Relaxed structures: Ca2GeO4

In Ca2GeO4, a fraction x of the Ca atoms was replaced by Pb. Every composition used one cell of 14 atoms with 4 of these sites, and the atoms and the lattice relaxed.

Ca2GeO4 (Fddd), relaxed in PBEsol (our DFT code):
{"group": "Fddd", "origin": 2, "cell": {"a": 6.294, "b": 10.083, "c": 12.179}, "sites": [["Ca", "16f", 0.125, 0.3133, 0.125], ["Ge", "8b", 0.125, 0.125, 0.625], ["O", "32h", 0.0379, 0.2616, 0.9473]]}

Ca2GeO4 (Fddd), relaxed in BEEF-vdW (VASP):
{"group": "Fddd", "origin": 2, "cell": {"a": 6.413, "b": 10.29, "c": 12.388}, "sites": [["Ca", "16f", 0.125, 0.3136, 0.125], ["Ge", "8b", 0.125, 0.125, 0.625], ["O", "32h", 0.0367, 0.2632, 0.947]]}

Ca2GeO4 (Fddd), relaxed in optB86b-vdW (VASP):
{"group": "Fddd", "origin": 2, "cell": {"a": 6.348, "b": 10.166, "c": 12.238}, "sites": [["Ca", "16f", 0.125, 0.3129, 0.125], ["Ge", "8b", 0.125, 0.125, 0.625], ["O", "32h", 0.0386, 0.2598, 0.9477]]}

Ca2GeO4 (Fddd), relaxed in PBEsol0 (our DFT code):
{"group": "Fddd", "origin": 2, "cell": {"a": 6.254, "b": 10.03, "c": 12.143}, "sites": [["Ca", "16f", 0.125, 0.313, 0.125], ["Ge", "8b", 0.125, 0.125, 0.625], ["O", "32h", 0.0368, 0.2628, 0.9471]]}

Ca2GeO4 (Fddd), relaxed in HSE06 (our DFT code):
{"group": "Fddd", "origin": 2, "cell": {"a": 6.32, "b": 10.138, "c": 12.245}, "sites": [["Ca", "16f", 0.125, 0.3134, 0.125], ["Ge", "8b", 0.125, 0.125, 0.625], ["O", "32h", 0.0364, 0.2636, 0.947]]}

Ca2GeO4 (Fddd), relaxed in LDA (CP2K):
{"group": "Fddd", "origin": 2, "cell": {"a": 6.223, "b": 9.945, "c": 12.103}, "sites": [["Ca", "16f", 0.125, 0.3119, 0.125], ["Ge", "8b", 0.125, 0.125, 0.625], ["O", "32h", 0.0371, 0.2621, 0.9468]]}

Ca3PbGe2O8 (C2), relaxed in r2SCAN (our DFT code):
{"group": "C2", "cell": {"a": 6.397, "b": 10.113, "c": 7.026, "beta": 116.83}, "sites": [["Ca", "2a", 0, 0.1883, 0], ["Ca", "2a", 0, 0.8104, 0], ["Ca", "2b", 0, 0.5627, 0.5], ["Ge", "2a", 0, 0.5017, 0], ["Ge", "2b", 0, 0.2505, 0.5], ["O", "4c", 0.083, 0.6131, 0.8527], ["O", "4c", 0.1002, 0.1416, 0.3618], ["O", "4c", 0.2185, 0.3621, 0.6615], ["O", "4c", 0.2306, 0.3874, 0.1241], ["Pb", "2b", 0, 0.9281, 0.5]]}

Ca3PbGe2O8 (C2), relaxed in PBEsol0 (our DFT code):
{"group": "C2", "cell": {"a": 6.343, "b": 10.034, "c": 6.965, "beta": 116.85}, "sites": [["Ca", "2a", 0, 0.1881, 0], ["Ca", "2a", 0, 0.8105, 0], ["Ca", "2b", 0, 0.5629, 0.5], ["Ge", "2a", 0, 0.5015, 0], ["Ge", "2b", 0, 0.2506, 0.5], ["O", "4c", 0.083, 0.613, 0.8527], ["O", "4c", 0.0995, 0.1412, 0.3616], ["O", "4c", 0.219, 0.3623, 0.661], ["O", "4c", 0.2308, 0.3872, 0.1247], ["Pb", "2b", 0, 0.9289, 0.5]]}

Ca3PbGe2O8 (C2), relaxed in HSE06 (our DFT code):
{"group": "C2", "cell": {"a": 6.411, "b": 10.164, "c": 7.027, "beta": 116.93}, "sites": [["Ca", "2a", 0, 0.1892, 0], ["Ca", "2a", 0, 0.8096, 0], ["Ca", "2b", 0, 0.5621, 0.5], ["Ge", "2a", 0, 0.5012, 0], ["Ge", "2b", 0, 0.2507, 0.5], ["O", "4c", 0.082, 0.6118, 0.8528], ["O", "4c", 0.099, 0.1426, 0.3615], ["O", "4c", 0.2192, 0.3613, 0.6599], ["O", "4c", 0.2301, 0.3877, 0.1244], ["Pb", "2b", 0, 0.9302, 0.5]]}

CaPbGeO4 (Fdd2), relaxed in BEEF-vdW (VASP):
{"group": "Fdd2", "cell": {"a": 6.614, "b": 12.978, "c": 10.273}, "sites": [["Ca", "8a", 0, 0, 0.4389], ["Ge", "8a", 0, 0, 0.7477], ["O", "16b", 0.0771, 0.1903, 0.1099], ["O", "16b", 0.1178, 0.3317, 0.8873], ["Pb", "8a", 0, 0, 0.069]]}

CaPbGeO4 (Fdd2), relaxed in optB86b-vdW (VASP):
{"group": "Fdd2", "cell": {"a": 6.529, "b": 12.816, "c": 10.086}, "sites": [["Ca", "8a", 0, 0, 0.4371], ["Ge", "8a", 0, 0, 0.7475], ["O", "16b", 0.0759, 0.1892, 0.1137], ["O", "16b", 0.1163, 0.333, 0.8832], ["Pb", "8a", 0, 0, 0.0717]]}

CaPbGeO4 (Fdd2), relaxed in r2SCAN (our DFT code):
{"group": "Fdd2", "cell": {"a": 6.521, "b": 12.811, "c": 10.015}, "sites": [["Ca", "8a", 0, 0, 0.437], ["Ge", "8a", 0, 0, 0.7474], ["O", "16b", 0.0783, 0.1903, 0.1114], ["O", "16b", 0.1192, 0.3324, 0.8863], ["Pb", "8a", 0, 0, 0.0703]]}

CaPbGeO4 (Fdd2), relaxed in PBEsol0 (our DFT code):
{"group": "Fdd2", "cell": {"a": 6.469, "b": 12.691, "c": 9.936}, "sites": [["Ca", "8a", 0, 0, 0.4368], ["Ge", "8a", 0, 0, 0.7475], ["O", "16b", 0.0791, 0.19, 0.1119], ["O", "16b", 0.1185, 0.3321, 0.8861], ["Pb", "8a", 0, 0, 0.0696]]}

CaPbGeO4 (Fdd2), relaxed in HSE06 (our DFT code):
{"group": "Fdd2", "cell": {"a": 6.54, "b": 12.802, "c": 10.078}, "sites": [["Ca", "8a", 0, 0, 0.438], ["Ge", "8a", 0, 0, 0.7477], ["O", "16b", 0.0793, 0.1902, 0.1109], ["O", "16b", 0.1185, 0.3317, 0.8875], ["Pb", "8a", 0, 0, 0.0675]]}

CaPbGeO4 (Fdd2), relaxed in LDA (CP2K):
{"group": "Fdd2", "cell": {"a": 6.426, "b": 12.607, "c": 9.823}, "sites": [["Ca", "8a", 0, 0, 0.4352], ["Ge", "8a", 0, 0, 0.7474], ["O", "16b", 0.0793, 0.1894, 0.1127], ["O", "16b", 0.1176, 0.3319, 0.885], ["Pb", "8a", 0, 0, 0.072]]}

CaPb3Ge2O8 (C2), relaxed in r2SCAN (our DFT code):
{"group": "C2", "cell": {"a": 6.93, "b": 9.774, "c": 6.925, "beta": 114.34}, "sites": [["Ca", "2a", 0, 0.209, 0], ["Ge", "2a", 0, 0.5339, 0], ["Ge", "2b", 0, 0.2152, 0.5], ["O", "4c", 0.0772, 0.1033, 0.3446], ["O", "4c", 0.1434, 0.6523, 0.9137], ["O", "4c", 0.1481, 0.4216, 0.2036], ["O", "4c", 0.2027, 0.3291, 0.6539], ["Pb", "2a", 0, 0.8446, 0], ["Pb", "2b", 0, 0.5339, 0.5], ["Pb", "2b", 0, 0.9006, 0.5]]}

CaPb3Ge2O8 (C2), relaxed in PBEsol0 (our DFT code):
{"group": "C2", "cell": {"a": 6.879, "b": 9.679, "c": 6.856, "beta": 114.48}, "sites": [["Ca", "2a", 0, 0.2089, 0], ["Ge", "2a", 0, 0.535, 0], ["Ge", "2b", 0, 0.2143, 0.5], ["O", "4c", 0.0762, 0.1015, 0.3443], ["O", "4c", 0.144, 0.6543, 0.9156], ["O", "4c", 0.1457, 0.4229, 0.2064], ["O", "4c", 0.2029, 0.3287, 0.6539], ["Pb", "2a", 0, 0.8451, 0], ["Pb", "2b", 0, 0.532, 0.5], ["Pb", "2b", 0, 0.9001, 0.5]]}

Pb2GeO4 (Fddd), unstable to distortion according to a learned potential, relaxed in BEEF-vdW (VASP):
{"group": "Fddd", "origin": 2, "cell": {"a": 7.079, "b": 10.152, "c": 13.464}, "sites": [["Ge", "8b", 0.125, 0.125, 0.625], ["O", "32h", 0.0165, 0.2608, 0.9442], ["Pb", "16f", 0.125, 0.3054, 0.125]]}

Pb2GeO4 (Fddd), unstable to distortion according to a learned potential, relaxed in r2SCAN (our DFT code):
{"group": "Fddd", "origin": 2, "cell": {"a": 6.984, "b": 9.879, "c": 13.268}, "sites": [["Ge", "8b", 0.125, 0.125, 0.625], ["O", "32h", 0.0154, 0.2591, 0.9444], ["Pb", "16f", 0.125, 0.303, 0.125]]}

Pb2GeO4 (Fddd), unstable to distortion according to a learned potential, relaxed in PBEsol0 (our DFT code):
{"group": "Fddd", "origin": 2, "cell": {"a": 6.934, "b": 9.772, "c": 13.135}, "sites": [["Ge", "8b", 0.125, 0.125, 0.625], ["O", "32h", 0.0152, 0.2585, 0.9443], ["Pb", "16f", 0.125, 0.3029, 0.125]]}

Pb2GeO4 (Fddd), unstable to distortion according to a learned potential, relaxed in HSE06 (our DFT code):
{"group": "Fddd", "origin": 2, "cell": {"a": 7.062, "b": 9.906, "c": 13.251}, "sites": [["Ge", "8b", 0.125, 0.125, 0.625], ["O", "32h", 0.0136, 0.2595, 0.9442], ["Pb", "16f", 0.125, 0.3061, 0.125]]}
